Relaxed structures: CrOF3

In CrOF3, one Cr atom in 8 was replaced by V or Mn. All runs used one cell of 40 atoms, in which the atoms and the lattice relaxed.

CrOF3 (P41), spin-polarized, relaxed in r2SCAN:
{"group": "P4_1", "cell": {"a": 5.153, "c": 8.867}, "sites": [["Cr", "4a", 0.1121, 0.5692, 0.2504], ["F", "4a", 0.0545, 0.207, 0.6284], ["F", "4a", 0.147, 0.4244, 0.8752], ["F", "4a", 0.3201, 0.4345, 0.4124], ["O", "4a", 0.0784, 0.3155, 0.1651]]}

CrOF3 (P41), spin-polarized, relaxed in r2SCAN0:
{"group": "P4_1", "cell": {"a": 5.117, "c": 8.82}, "sites": [["Cr", "4a", 0.1101, 0.5778, 0.2526], ["F", "4a", 0.0615, 0.2026, 0.6266], ["F", "4a", 0.1526, 0.4231, 0.8747], ["F", "4a", 0.3144, 0.4317, 0.4117], ["O", "4a", 0.0776, 0.3262, 0.1658]]}

V substituting for Cr in CrOF3 (P41), 1 in 8, spin-polarized, relaxed in r2SCAN:
40
Lattice="-5.1565 5.1716 -0.012 -5.1575 -5.1726 0.009 5.1596 -0.0174 8.8897" pbc="T T T"
Cr -4.802 -3.179 0.007
V -4.806 2.023 0.008
F -4.782 -1.845 1.115
F -4.814 3.338 1.14
F -8.033 1.498 1.151
F -2.84 1.515 1.161
F -5.508 0.89 1.418
F -0.332 0.908 1.434
O -7.358 -0.965 1.477
O -2.194 -0.955 1.478
Cr -7.169 0.344 2.227
Cr -1.99 0.35 2.23
F -3.316 0.402 3.35
F -3.335 -4.777 3.36
F -1.489 -2.879 3.351
F -1.487 2.301 3.356
O -4.19 -2.163 3.678
F -0.913 -0.356 3.658
F -6.089 -0.346 3.659
O -4.19 2.981 3.695
Cr -5.496 -2.002 4.44
Cr -0.35 -2.017 4.448
F -0.357 1.839 5.536
F -0.397 -3.349 5.557
F -2.295 -1.511 5.564
F -2.287 3.651 5.581
F -4.798 -0.917 5.873
F 0.337 -0.948 5.887
O 2.172 0.93 5.926
O -2.94 0.966 5.913
Cr -3.141 -0.349 6.647
Cr 1.998 -0.381 6.676
F 1.492 -2.323 7.811
F -1.828 -0.439 7.772
F 3.322 -0.403 7.793
F 1.502 2.829 7.793
O -0.954 -3.036 8.145
F -4.215 0.317 8.093
F 0.914 0.322 8.102
O -0.976 2.203 8.141

V substituting for Cr in CrOF3 (P41), 1 in 8, spin-polarized, relaxed in PBEsol:
40
Lattice="-5.2272 5.2605 -0.0067 -5.2375 -5.2707 0.0158 5.2245 -0.0141 8.9572" pbc="T T T"
V -4.887 2.004 0.011
F -4.82 -2.003 1.135
F -8.074 1.439 1.161
F -2.809 1.469 1.163
F -4.847 3.282 1.182
F -5.57 0.846 1.433
F -0.315 0.87 1.441
O -7.431 -1.034 1.517
O -2.192 -1.01 1.512
Cr -7.222 0.298 2.228
Cr -1.965 0.317 2.227
F -3.282 -4.845 3.384
F -1.461 -2.843 3.381
F -3.254 0.436 3.376
F -1.447 2.43 3.378
O -4.217 -2.177 3.737
F -6.129 -0.337 3.688
F -0.878 -0.34 3.68
O -4.222 3.06 3.772
Cr -5.547 -1.986 4.46
Cr -0.338 -1.998 4.472
F -0.456 -3.297 5.61
F -2.413 -1.461 5.604
F -0.398 1.992 5.586
F -2.419 3.782 5.627
F -4.898 -0.886 5.917
F 0.302 -0.915 5.938
O -3.029 1.022 5.986
O 2.154 0.982 5.992
Cr -3.249 -0.316 6.682
Cr 1.956 -0.35 6.709
F -1.97 -0.465 7.834
F 1.442 -2.458 7.877
F 3.249 -0.441 7.851
F 1.467 2.804 7.868
O -1.015 -3.131 8.24
F -4.338 0.294 8.153
F 0.866 0.305 8.159
O -1.013 2.222 8.246
Cr 0.32 -3.316 8.953

V substituting for Cr in CrOF3 (P41), 1 in 8, spin-polarized, relaxed in HSE06:
40
Lattice="-5.2676 5.5094 0.008 -5.3439 -5.5856 0.0106 5.2897 0.0353 9.1335" pbc="T T T"
V -5.028 1.969 0.014
F -4.996 -2.431 1.222
F -8.169 1.259 1.201
F -2.85 1.338 1.202
F -4.986 3.128 1.291
F -5.712 0.686 1.365
F -0.396 0.746 1.358
O -7.612 -1.222 1.58
O -2.308 -1.148 1.58
Cr -7.304 0.104 2.211
Cr -1.987 0.172 2.214
F -3.212 -5.156 3.438
F -3.166 0.426 3.446
F -1.417 -2.849 3.586
F -6.132 -0.427 3.643
F -0.82 -0.381 3.635
F -1.354 2.691 3.582
O -4.227 -2.279 3.844
O -4.217 3.259 3.895
Cr -5.528 -2.01 4.539
Cr -0.262 -1.976 4.56
F -2.456 -1.336 5.746
F -0.387 -3.179 5.792
F -0.291 2.391 5.774
F -2.452 4.17 5.789
F -4.905 -0.784 5.926
F 0.359 -0.773 5.957
O 2.253 1.137 6.147
O -3.006 1.145 6.15
Cr -3.318 -0.184 6.769
Cr 1.959 -0.184 6.793
F -2.151 -0.458 8.005
F 3.152 -0.403 8.017
F 1.41 2.851 8.149
F 1.338 -2.693 8.152
F -4.494 0.341 8.201
F 0.795 0.371 8.221
O -1.121 -3.318 8.426
O -1.06 2.3 8.451
Cr 0.187 -3.585 9.111

Mn substituting for Cr in CrOF3 (P41), 1 in 8, spin-polarized, relaxed in r2SCAN:
40
Lattice="-5.0738 5.1877 0.0043 -5.0973 -5.2114 0.0113 5.0724 0.006 8.863" pbc="T T T"
Mn -4.656 1.936 0.054
F -4.861 -1.878 1.037
F -4.842 3.327 1.045
F -2.872 1.589 1.138
F -2.915 -3.618 1.174
F -5.466 0.885 1.45
F -0.376 0.894 1.43
O -7.389 -0.903 1.532
O -2.296 -0.888 1.541
Cr -7.129 0.407 2.258
Cr -2.032 0.422 2.264
F -1.475 -2.832 3.34
F -1.458 2.36 3.312
F -3.353 -4.658 3.401
F -3.347 0.559 3.385
O -4.125 -2.036 3.598
O -4.119 3.155 3.619
F -6.073 -0.31 3.69
F -0.986 -0.292 3.689
Cr -5.412 -1.974 4.406
Cr -0.335 -1.961 4.418
F -0.236 1.861 5.434
F -0.262 -3.33 5.475
F -2.238 -1.586 5.588
F -2.229 3.603 5.58
F -4.728 -0.913 5.863
F 0.353 -0.898 5.868
O -2.814 0.893 5.965
O 2.288 0.884 5.996
Cr -3.068 -0.419 6.687
Cr 2.022 -0.439 6.697
F 1.432 -2.37 7.765
F 3.331 -0.597 7.829
F -1.751 -0.542 7.813
F 1.456 2.826 7.774
O -0.989 -3.188 8.048
F -4.12 0.275 8.124
F 0.962 0.274 8.134
O -0.944 2.006 8.068
Cr 0.302 -3.247 8.851

Mn substituting for Cr in CrOF3 (P41), 1 in 8, spin-polarized, relaxed in PBEsol:
40
Lattice="-5.1942 5.242 0.0197 -5.2137 -5.2614 0.0127 5.1759 0.0157 8.9169" pbc="T T T"
Mn -4.8 1.932 0.025
F -4.858 -1.969 1.096
F -2.823 1.496 1.121
F -4.782 3.241 1.123
F -8.108 1.483 1.169
F -0.332 0.879 1.448
O -7.473 -0.992 1.536
O -2.214 -0.974 1.546
F -5.6 0.877 1.467
Cr -7.232 0.341 2.235
Cr -1.992 0.367 2.238
F -1.454 2.444 3.345
F -3.299 -4.749 3.392
F -1.478 -2.779 3.373
F -3.298 0.516 3.363
O -4.203 -2.114 3.682
F -6.143 -0.314 3.692
F -0.93 -0.276 3.709
O -4.215 3.151 3.746
Cr -5.525 -1.963 4.427
Cr -0.351 -1.943 4.46
F -0.367 1.98 5.527
F -0.405 -3.276 5.562
F -2.398 -1.493 5.608
F -2.408 3.747 5.635
F -4.886 -0.879 5.894
F 0.3 -0.879 5.941
O -3.001 0.985 5.998
O 2.187 0.965 6.029
Cr -3.235 -0.35 6.696
Cr 1.969 -0.376 6.724
F 1.43 -2.423 7.833
F -1.945 -0.498 7.839
F 1.436 2.803 7.818
F 3.27 -0.512 7.854
O -1.017 -3.155 8.163
F -4.31 0.289 8.156
F 0.899 0.298 8.2
O -0.978 2.11 8.191
Cr 0.306 -3.29 8.913

Mn substituting for Cr in CrOF3 (P41), 1 in 8, spin-polarized, relaxed in HSE06:
40
Lattice="-5.1976 5.4839 0.0141 -5.294 -5.5796 -0.0041 5.2375 0.0631 9.0926" pbc="T T T"
Mn -4.738 1.867 0.147
F -8.011 1.298 1.144
F -2.905 1.333 1.108
F -4.877 -2.378 1.203
F -4.843 3.173 1.26
F -0.421 0.823 1.373
O -7.479 -1.186 1.547
O -2.269 -1.137 1.52
F -5.569 0.718 1.46
Cr -7.209 0.136 2.203
Cr -1.991 0.18 2.174
F -3.259 -5.113 3.353
F -3.201 0.423 3.37
F -1.462 -2.847 3.548
F -0.862 -0.368 3.598
F -1.413 2.67 3.589
F -6.117 -0.419 3.679
O -4.264 -2.29 3.89
O -4.2 3.248 3.859
Cr -0.31 -1.979 4.535
Cr -5.57 -2.028 4.582
F -0.405 -3.204 5.744
F -2.421 -1.355 5.691
F -2.379 4.161 5.718
F -0.38 2.348 5.815
F 0.347 -0.788 5.921
F -4.881 -0.821 5.968
O -2.978 1.109 6.111
O 2.2 1.154 6.06
Cr -3.276 -0.215 6.748
Cr 1.954 -0.164 6.732
F 3.197 -0.337 7.914
F -2.092 -0.494 7.96
F 1.384 -2.638 8.074
F 1.443 2.852 8.112
F 0.831 0.334 8.169
F -4.411 0.373 8.197
O -1.074 -3.224 8.369
O -0.965 2.212 8.467
Cr 0.23 -3.505 9.054

Mn substituting for Cr in CrOF3 (P41), 1 in 8, spin-polarized, relaxed in r2SCAN0:
40
Lattice="-5.0744 5.1524 -0.0043 -5.0826 -5.161 -0.0067 5.0885 0.0063 8.8274" pbc="T T T"
Cr -4.706 -3.194 -0.003
Mn -4.574 1.939 0.089
F -4.806 -1.823 1.034
F -4.862 3.348 1.023
F -2.873 1.601 1.135
F -2.905 -3.569 1.154
F -5.44 0.922 1.414
F -0.37 0.924 1.423
O -7.329 -0.843 1.488
O -2.26 -0.835 1.517
Cr -7.1 0.442 2.239
Cr -2.005 0.447 2.271
F -1.489 -2.863 3.308
F -1.478 2.299 3.302
F -3.347 -4.664 3.35
F -3.337 0.519 3.362
O -4.168 -2.055 3.598
F -6.06 -0.324 3.637
F -0.977 -0.324 3.649
O -4.17 3.082 3.596
Cr -5.438 -1.974 4.406
Cr -0.364 -1.981 4.409
F -0.278 -3.348 5.448
F -0.267 1.804 5.426
F -2.196 -1.581 5.529
F -2.184 3.585 5.544
F -4.693 -0.939 5.824
F 0.375 -0.94 5.816
O -2.816 0.85 5.922
O 2.244 0.852 5.921
Cr -3.046 -0.444 6.656
Cr 2.016 -0.441 6.661
F 1.489 -2.29 7.721
F -1.715 -0.528 7.742
F 1.516 2.84 7.747
F 3.321 -0.483 7.783
O -0.89 -3.108 8.021
F 0.936 0.322 8.037
O -0.909 2.106 8.001
F -4.07 0.315 8.065
